Ni2SnSb (P-6m2)

The starting structure is a calculated one, made by putting other elements into a structure from the Materials Project or the Crystallography Open Database and relaxing it with the learned potential PET-OMat.

Method
The geometry is from r2SCAN (our DFT code, 500 eV cutoff) under symmetry constraints. Values from the hybrid HSE06 (our DFT code) follow a separate relaxation.

Computing times, on virtual CPUs of a shared AMD EPYC server
Method | k-points | One run
r2SCAN (our DFT code) | 10×10×7 | 35 s on 1 CPU
TM (VASP) | 10×10×7 | not given
r2SCAN+rVV10 (our DFT code) | 10×10×7 | 24 s on 1 CPU
HSE06 (our DFT code) | 8×8×6 | 78 s on 2 CPUs
PBEsol+DMFT (w2dynamics) | 18×18×12 | not given
One run is the wall time to compute the 4-atom cell from scratch, at fixed geometry with those k-points, plus any analysis of its bands, orbitals and charges, which differs between methods. DMFT's k-points and times are for primitive cells, which can have fewer atoms, and one run covers its bands and all the iterations of its loop.

The properties listed below are for a state with no moment on Ni. The plasma energy is the unscreened one, from the bands' slopes on the Fermi surface, which was sampled on a fine grid of its own, and not on the k-mesh. It is not the plasmon's energy, which is shifted by transitions between bands. Among metals that have been measured, Drude fits to optical data mostly come within 10% of such values for simple and noble metals. They are up to about 40% lower for transition metals and their compounds, and lower still for strongly correlated ones. The mean over directions is a root mean square. The resistivity is only the part that phonons cause in a perfect, ordered crystal, by the Boltzmann equation with harmonic phonons and no thermal expansion. In tests, half of 74 compounds measured 1.1 to 2 times r2SCAN's value, or 1.2 to 2.1 times PBEsol's, in part from their defects. A quarter measured more, carbides often several times as much, and a few about a third less than was computed. The mean over directions is the inverse of the mean conductivity, and is near a polycrystal's value. HSE06 tends to make a metal's bands too wide and its moments too large, so a GGA is often nearer to measurement.

Structure
The crystal is hexagonal (P-6m2). Its primitive cell in fractional coordinates:
a, b, c = 3.938, 3.938, 5.061 Å; α, β, γ = 90°, 90°, 120°
Ni 0 0 0.2529
Ni 0 0 0.7471
Sn 0.3333 0.6667 0
Sb 0.6667 0.3333 0.5

Properties
Method | Formation energy (eV/atom) | Volume per atom (Å³) | Resistivity from phonons at 300 K (mean over directions), in μΩ cm | Drude plasma energy (mean over directions), in eV
r2SCAN | −0.255 | 16.99 | 7.80 | 6.34
HSE06 | −0.337 | 16.84 | n/a | n/a

It has no band gap in r2SCAN. It has none in HSE06 either. BLYP in the program VASP disagrees on the volume per atom, giving 18.74 Å³. Dynamical mean-field theory (PBEsol+DMFT in w2dynamics; U = 8.5 eV and J = 0.93 eV on Ni d; a static U of 2 eV on Sb p) describes the paramagnet at 600 K. Such results depend on U and J, and some true Mott insulators stay metals. The paramagnet is a Fermi liquid. It has a mass enhancement of 1.2 and no large unscreened d moment.

Stability
At 0 K, r2SCAN finds no imaginary vibration in a supercell of 128 atoms.